Relaxed structures: Pb2Cd2S3Te

In Pb2Cd2S3Te, one Pb atom in 8 (4-fold site) was replaced by Ga or Sb. All runs used one cell of 32 atoms, in which the atoms and the lattice relaxed.

Pb2Cd2S3Te (Pm), relaxed in r2SCAN+SOC:
{"group": "Pm", "cell": {"a": 7.34, "b": 4.273, "c": 7.726, "beta": 92.0}, "sites": [["Cd", "1a", 0.8743, 0, 0.9466], ["Cd", "1b", 0.6227, 0.5, 0.5016], ["Pb", "1a", 0.103, 0, 0.5525], ["Pb", "1b", 0.4158, 0.5, 0.0593], ["S", "1a", 0.2189, 0, 0.9235], ["S", "1b", 0.2828, 0.5, 0.4202], ["S", "1b", 0.7354, 0.5, 0.8112], ["Te", "1a", 0.7471, 0, 0.2932]]}

Ga substituting for Pb (4-fold site) in Pb2Cd2S3Te (Pm), 1 in 8, relaxed in r2SCAN:
32
Lattice="-7.5583 0 7.1567 -7.7478 0 -7.2932 -0.0947 -8.5608 -7.225" pbc="T T T"
Cd -8.191 -8.481 -13.656
Pb -7.351 -6.421 -10.277
S -4.566 -6.421 -9.178
S -8.477 -4.272 -8.897
Pb -11.323 -8.406 -8.122
Cd -8.18 -8.505 -6.379
Cd -8.18 -4.336 -6.379
Te -5.454 -4.195 -5.596
S -9.139 -2.112 -5.486
Te -13.083 -8.513 -5.418
Te -13.083 -4.328 -5.418
S -1.581 -6.421 -5.302
S -8.845 -6.421 -4.961
Cd -4.039 -6.421 -4.651
Cd -11.462 -2.123 -4.589
Cd -11.347 -6.421 -4.451
Cd -3.809 -2.158 -4.52
Pb -7.214 -2.133 -3.121
Ga -7.345 -6.421 -2.801
S -4.926 -6.421 -2.247
S -4.464 -2.192 -2.065
S -12.117 -2.088 -2.133
S -8.114 -8.361 -1.771
S -8.114 -4.481 -1.771
S -8.382 -0.009 -1.672
Pb -3.575 -4.435 -0.829
Pb -11.016 -4.227 -0.825
Pb -3.363 -0.054 -0.757
Cd -8.002 -4.36 0.794
Te -5.359 -0.085 1.629
S -9.044 -2.168 1.739
Pb -7.12 -2.147 4.104

Ga substituting for Pb (4-fold site) in Pb2Cd2S3Te (Pm), 1 in 8, relaxed in PBEsol:
32
Lattice="-7.458 0 7.0327 -7.6642 0 -7.1871 -0.1031 -8.4897 -7.1099" pbc="T T T"
Cd -8.096 -8.403 -13.487
Pb -7.257 -6.367 -10.161
S -4.531 -6.367 -9.008
S -8.415 -4.235 -8.813
Pb -11.175 -8.35 -7.965
Cd -8.097 -8.433 -6.331
Cd -8.097 -4.302 -6.331
Te -5.43 -4.164 -5.44
S -9.03 -2.089 -5.446
Te -12.953 -8.443 -5.3
Te -12.953 -4.291 -5.3
S -1.559 -6.367 -5.233
S -8.74 -6.367 -4.929
Cd -3.979 -6.367 -4.554
Cd -11.311 -2.105 -4.51
Cd -11.203 -6.367 -4.376
Cd -3.75 -2.14 -4.433
Pb -7.115 -2.123 -3.13
Ga -7.237 -6.367 -2.822
S -4.848 -6.367 -2.17
S -11.983 -2.085 -2.086
S -4.422 -2.16 -2.009
S -8.061 -8.289 -1.797
S -8.061 -4.445 -1.797
S -8.312 -0.01 -1.703
Pb -3.511 -4.384 -0.778
Pb -10.873 -4.195 -0.776
Pb -3.312 -0.05 -0.699
Cd -7.89 -4.332 0.733
S -8.927 -2.155 1.664
Te -5.327 -0.081 1.67
Pb -7.012 -2.122 3.98

Ga substituting for Pb (4-fold site) in Pb2Cd2S3Te (Pm), 1 in 8, relaxed in r2SCAN+SOC:
32
Lattice="-7.597 0 7.178 -7.7297 0 -7.2538 -0.0663 -8.5496 -7.2159" pbc="T T T"
Cd -8.148 -8.454 -13.597
Pb -7.319 -6.412 -10.202
S -4.515 -6.412 -9.134
S -8.473 -8.541 -8.832
S -8.473 -4.283 -8.832
Pb -11.35 -8.322 -8.101
Cd -8.176 -8.51 -6.312
Cd -8.176 -4.315 -6.312
Te -5.428 -4.159 -5.627
Te -13.039 -8.496 -5.383
Te -13.039 -4.328 -5.383
S -9.116 -2.091 -5.424
S -1.556 -6.412 -5.261
S -8.779 -6.412 -4.853
Cd -4.046 -6.412 -4.716
Cd -3.779 -2.162 -4.489
Cd -11.442 -2.113 -4.527
Cd -11.318 -6.412 -4.368
Pb -7.201 -2.081 -3.069
Ga -7.415 -6.412 -2.726
S -5.049 -6.412 -2.345
S -12.109 -2.06 -2.081
S -4.446 -2.215 -2.043
S -8.106 -8.372 -1.739
S -8.106 -4.453 -1.739
Pb -3.62 -4.503 -0.847
Pb -11.026 -4.199 -0.78
Pb -3.363 -0.076 -0.742
Cd -8.016 -4.37 0.835
Te -5.362 -0.115 1.589
S -9.05 -2.184 1.792
Pb -7.134 -2.194 4.147

Ga substituting for Pb (4-fold site) in Pb2Cd2S3Te (Pm), 1 in 8, relaxed in HSE06:
32
Lattice="-7.5039 0 7.1458 -7.7726 0 -7.3671 -0.1344 -8.6107 -7.2564" pbc="T T T"
Cd -8.259 -8.526 -13.731
Pb -7.409 -6.458 -10.326
S -4.618 -6.458 -9.267
S -8.515 -4.302 -8.938
Pb -11.394 -8.42 -8.281
Cd -8.192 -8.562 -6.42
Cd -8.192 -4.354 -6.42
Te -5.452 -4.191 -5.673
Te -13.068 -8.555 -5.516
Te -13.068 -4.361 -5.516
S -9.115 -2.121 -5.521
S -1.594 -6.458 -5.308
S -8.792 -6.458 -4.966
Cd -4.082 -6.458 -4.774
Cd -11.459 -2.147 -4.69
Cd -3.821 -2.159 -4.579
Cd -11.335 -6.458 -4.549
Pb -7.203 -2.125 -3.153
Ga -7.395 -6.458 -2.8
S -5.001 -6.458 -2.375
S -12.098 -2.091 -2.227
S -4.46 -2.214 -2.116
S -8.088 -8.425 -1.791
S -8.088 -4.491 -1.791
S -8.38 -0.003 -1.682
Pb -3.622 -4.496 -0.914
Pb -11.022 -4.253 -0.944
Pb -3.384 -0.053 -0.833
Cd -7.991 -4.39 0.782
Te -5.317 -0.115 1.583
S -8.981 -2.185 1.735
Pb -7.068 -2.181 4.103

Sb substituting for Pb (4-fold site) in Pb2Cd2S3Te (Pm), 1 in 8, relaxed in r2SCAN:
32
Lattice="-7.6091 0 7.0922 -7.9417 0 -7.3639 -0.1663 -8.5515 -7.2281" pbc="T T T"
Cd -8.498 -8.478 -13.681
Pb -7.581 -6.414 -10.362
S -4.753 -6.414 -9.262
S -8.662 -4.226 -9.022
Pb -11.434 -8.534 -8.083
Cd -8.323 -8.516 -6.494
Cd -8.323 -4.311 -6.494
Te -5.609 -4.256 -5.566
S -9.346 -2.121 -5.566
S -9.399 -6.414 -5.486
Te -13.456 -4.264 -5.521
S -1.652 -6.414 -5.274
Cd -11.764 -6.414 -4.66
Cd -11.697 -2.118 -4.705
Cd -3.921 -2.158 -4.569
Cd -4.061 -6.414 -4.53
Pb -7.316 -2.107 -3.24
Sb -7.318 -6.414 -3.046
S -12.337 -2.112 -2.237
S -4.562 -2.164 -2.101
S -4.748 -6.414 -2.045
S -8.262 -8.335 -1.808
S -8.262 -4.492 -1.808
S -8.496 -0.05 -1.794
Pb -11.25 -4.259 -0.926
Pb -3.475 -0.016 -0.79
Pb -3.492 -4.293 -0.719
Cd -8.165 -4.349 0.775
S -9.18 -2.154 1.662
Te -13.29 -0.012 1.707
Te -5.443 -0.02 1.662
Pb -7.15 -2.169 3.988

Sb substituting for Pb (4-fold site) in Pb2Cd2S3Te (Pm), 1 in 8, relaxed in PBEsol:
32
Lattice="-7.5251 0 6.9619 -7.8532 0 -7.2276 -0.1641 -8.4621 -7.0947" pbc="T T T"
Cd -8.382 -8.398 -13.506
Pb -7.469 -6.347 -10.21
S -4.713 -6.347 -9.076
S -8.596 -4.202 -8.876
Pb -11.3 -8.455 -7.904
Pb -3.58 -8.461 -7.813
Cd -8.234 -8.43 -6.396
Cd -8.234 -4.264 -6.396
S -9.232 -2.09 -5.471
Te -13.319 -4.223 -5.399
Te -5.589 -4.225 -5.371
S -9.215 -6.347 -5.275
S -1.604 -6.347 -5.225
Cd -11.609 -6.347 -4.572
Cd -11.559 -2.1 -4.605
Cd -3.87 -2.131 -4.472
Cd -3.957 -6.347 -4.415
Pb -7.235 -2.091 -3.199
Sb -7.222 -6.347 -3.108
S -12.206 -2.112 -2.164
S -4.694 -6.347 -1.981
S -4.517 -2.12 -2.032
S -8.253 -8.267 -1.852
S -8.253 -4.426 -1.852
S -8.432 -0.029 -1.781
Pb -11.105 -4.232 -0.851
Pb -3.447 -4.238 -0.676
Cd -8.053 -4.295 0.684
S -9.068 -2.141 1.623
Te -13.155 -0.008 1.696
Te -5.425 -0.006 1.724
Pb -7.071 -2.14 3.895

Sb substituting for Pb (4-fold site) in Pb2Cd2S3Te (Pm), 1 in 8, relaxed in r2SCAN+SOC:
32
Lattice="-7.6233 0 7.1209 -7.9356 0 -7.3712 -0.1562 -8.5272 -7.2461" pbc="T T T"
Cd -8.493 -8.451 -13.693
Pb -7.571 -6.395 -10.354
S -4.726 -6.395 -9.28
S -8.675 -4.216 -9.022
Cd -8.348 -8.494 -6.492
Cd -8.348 -4.297 -6.492
Te -5.6 -4.235 -5.624
S -9.382 -6.395 -5.454
Te -13.445 -4.256 -5.521
S -9.349 -2.111 -5.549
S -1.632 -6.395 -5.247
Cd -11.704 -2.105 -4.704
Cd -11.751 -6.395 -4.645
Cd -4.063 -6.395 -4.594
Cd -3.924 -2.158 -4.579
Pb -7.324 -2.075 -3.229
Sb -7.268 -6.395 -3.022
S -12.343 -2.124 -2.235
S -4.761 -6.395 -2.1
S -4.563 -2.14 -2.11
S -8.207 -8.309 -1.776
S -8.207 -4.482 -1.776
S -8.519 -0.048 -1.776
Pb -11.241 -4.252 -0.911
Pb -11.316 -0.001 -0.854
Pb -3.462 -0.012 -0.785
Pb -3.536 -4.262 -0.729
Cd -8.181 -4.34 0.8
Te -5.444 -0.029 1.622
S -9.193 -2.153 1.697
Te -13.289 -0.007 1.725
Pb -7.168 -2.188 4.017

Sb substituting for Pb (4-fold site) in Pb2Cd2S3Te (Pm), 1 in 8, relaxed in HSE06:
32
Lattice="-7.5625 0 7.0736 -7.9576 0 -7.4137 -0.1975 -8.614 -7.2437" pbc="T T T"
Cd -8.535 -8.534 -13.732
Pb -7.627 -6.461 -10.391
S -4.785 -6.461 -9.298
S -8.701 -4.259 -9.059
Cd -8.364 -8.581 -6.525
Cd -8.364 -4.34 -6.525
Te -13.438 -4.298 -5.571
Te -5.618 -4.28 -5.61
S -9.318 -2.125 -5.582
S -9.375 -6.461 -5.498
S -1.646 -6.461 -5.261
Cd -11.692 -2.128 -4.794
Cd -11.751 -6.461 -4.716
Cd -4.079 -6.461 -4.62
Cd -3.932 -2.179 -4.624
Pb -7.33 -2.11 -3.265
Sb -7.278 -6.461 -3.066
S -12.31 -2.148 -2.313
S -4.772 -6.461 -2.121
S -4.55 -2.159 -2.143
S -8.223 -8.373 -1.83
S -8.223 -4.548 -1.83
S -8.504 -0.048 -1.815
Pb -11.239 -4.301 -1.006
Pb -11.306 -0.011 -0.966
Pb -3.546 -4.296 -0.796
Pb -3.479 -0.006 -0.835
Cd -8.14 -4.387 0.755
Te -5.42 -0.027 1.633
S -9.121 -2.182 1.662
Te -13.24 -0.009 1.673
Pb -7.133 -2.197 3.978
